Cr3Co5 (Cmmm)

The starting structure is a calculated one from the Alexandria database (agm002334267).

r2SCAN: meta-GGA DFT (our DFT code), gave the structure
PBEsol: plane-wave DFT (our DFT code), relaxed for itself
PBEsol+SOC: plane-wave DFT (VASP), at the r2SCAN geometry
PET-OMat-S: machine-learned potential, relaxed for itself

Computing times, on virtual CPUs of a shared AMD EPYC server
Method | k-points | One run
r2SCAN (our DFT code) | 7×7×10 | 2.4 min on 1 CPU
PBEsol (our DFT code) | 7×7×10 | 90 s on 1 CPU
PBEsol+SOC (VASP) | 7×7×10 | not given
SCAN+rVV10 (VASP) | 7×7×10 | not given
RPA@PBEsol (VASP) | n/a | not given
PET-OMat-S | n/a | under 1 s on 1 CPU
PBEsol+DMFT (w2dynamics) | 12×8×8 | not given
One run is the wall time to compute the 8-atom cell from scratch, at fixed geometry with those k-points, plus any analysis of its bands, orbitals and charges, which differs between methods. The RPA's time for a cell covers about twenty starts of its program, on the primitive cell and several k-meshes, which count as one run. DMFT's k-points and times are for primitive cells, which can have fewer atoms, and one run covers its bands and all the iterations of its loop.

r2SCAN tends to overstate a metal's moments. The density of states is a broadened average over interpolated bands, and can be 20% or more from the value at the Fermi level itself. The spins were started parallel, and another order may lie lower.

The crystal is orthorhombic (Cmmm). Its primitive cell in POSCAR format:
Cr3Co5
1.0
3.5052 -3.73 0
3.5052 3.73 0
0 0 3.5543
Cr Co
3 5
Direct
0 0 0
0.2449 0.2449 0.5
0.7551 0.7551 0.5
0.5 0.5 0
0 0.5 0
0.5 0 0
0.7364 0.2636 0.5
0.2636 0.7364 0.5

Property | Method and value
Formation energy (eV/atom) | PBEsol gives 0.025, PET-OMat-S gives 0.067
Spin moment per atom (μB) | PBEsol gives 0.04, PBEsol+SOC gives 0.00
Volume per atom (Å³) | PBEsol gives 10.31, PET-OMat-S gives 10.68
Bulk modulus (GPa) | PBEsol gives 279, PET-OMat-S gives 216
Density of states within 0.4 eV of E_F (states/eV per atom) | PBEsol gives 1.29, PBEsol+SOC gives 1.60
Shear modulus (GPa) | PBEsol gives 156, PET-OMat-S gives 130

r2SCAN in the program VASP has no result, as it relaxes the crystal to another structure. r2SCAN in our DFT code has no result, as it relaxes the crystal to another structure. Dynamical mean-field theory (PBEsol+DMFT in w2dynamics; U = 7.3 eV and J = 0.88 eV on Co d; U = 4.5 eV and J = 0.7 eV on Cr d) describes the paramagnet at 600 K. Such results depend on U and J. The paramagnet is a Fermi liquid. It has a mass enhancement of 1.8 and no large unscreened d moment.

At 0 K, PBEsol finds no imaginary vibration at the zone centre. In r2SCAN it is unstable against its elements. The RPA's numerical error is about 5 meV per atom in a crystal with a clear gap and 15 in one without, or at times three times that, so it doesn't resolve smaller differences. Its formation energies count from magnetic elements whose own energies can be 0.1 to 0.2 eV per atom off. In RPA@PBEsol (VASP), at the r2SCAN geometry and so with some strain energy, this crystal's formation energy from the elements is 0.156 eV/atom.